Orthorhombic Zr2PtPd from first principles

The starting structure is a calculated one from the Open Quantum Materials Database.

How was it computed?
r2SCAN: meta-GGA DFT (our DFT code), gave the structure
HSE06: hybrid DFT (our DFT code), relaxed for itself

Computing times, on virtual CPUs of a shared AMD EPYC server
Method | k-points | One run
r2SCAN (our DFT code) | 9×12×12 | 91 s on 1 CPU
r2SCAN (VASP) | 9×12×12 | not given
r2SCAN+SOC (our DFT code) | 9×12×12 | 2.2 min on 2 CPUs
HISS (our DFT code) | 7×10×10 | 2 min on 6 CPUs
HSE06 (our DFT code) | 7×10×10 | 1.8 min on 6 CPUs
One run is the wall time to compute the 4-atom cell from scratch, at fixed geometry with those k-points, plus any analysis of its bands, orbitals and charges, which differs between methods.

The plasma energy is the unscreened one, from the bands' slopes on the Fermi surface, which was sampled on a fine grid of its own, and not on the k-mesh. It is not the plasmon's energy, which is shifted by transitions between bands. Among metals that have been measured, Drude fits to optical data mostly come within 10% of such values for simple and noble metals. They are up to about 40% lower for transition metals and their compounds, and lower still for strongly correlated ones. The mean over directions is a root mean square. Spin-orbit coupling can matter with Pt: in tests on metals with 5d elements, it lowered the plasma energy by 5% typically and 17% at most. The product ρλ of resistivity and mean free path follows from the Fermi surface alone, which was sampled on a fine grid of its own, and not on the k-mesh. It assumes one mean free path λ for all electrons, and gives neither ρ nor λ by itself. The smaller it is, the less resistivity a thin film's or wire's surfaces add. As a guide to real films it is rough: among metals that have been measured, fits to resistivity against thickness match it for some, and are larger for most, at times tenfold. The mean over directions is a harmonic one. Spin-orbit coupling can matter with Pt: in tests on W and Pt, it raised ρλ by 10 to 25%. HSE06 tends to make a metal's bands too wide and its moments too large, so a GGA is often nearer to measurement.

Where are the atoms?
data_Zr2PtPd
_symmetry_space_group_name_H-M 'Amm2'
_symmetry_Int_Tables_number 38
_cell_length_a 4.305
_cell_length_b 3.408
_cell_length_c 10.4
_cell_angle_alpha 90
_cell_angle_beta 90
_cell_angle_gamma 90
loop_
_atom_site_label
_atom_site_fract_x
_atom_site_fract_y
_atom_site_fract_z
Zr1 0 0 0.0012
Zr2 0.5 0 0.2822
Pd1 0 0 0.7323
Pt1 0.5 0 0.5507

What does the calculation predict?
Property | r2SCAN | HSE06
Formation energy (eV/atom) | −0.961 | −1.036
Volume per atom (Å³) | 19.07 | 18.93
Drude plasma energy (mean over directions), in eV | 3.64 | n/a
Resistivity times mean free path, ρλ (mean over directions), in 10⁻¹⁶ Ω m² | 18.8 | n/a

It has no band gap in r2SCAN. It has none in HISS or HSE06 either. Local-orbital vdW-DF2 in the program SIESTA disagrees on the volume per atom, giving 20.69 Å³. The force field EAM has no result, as it relaxes the crystal to another structure.

What is known of its stability?
At 0 K, HSE06 finds no imaginary vibration at the zone centre, though the machine-learned potential MACE-MPA-0 finds it unstable, with imaginary vibration in a supercell of 64 atoms (down to 47i cm⁻¹).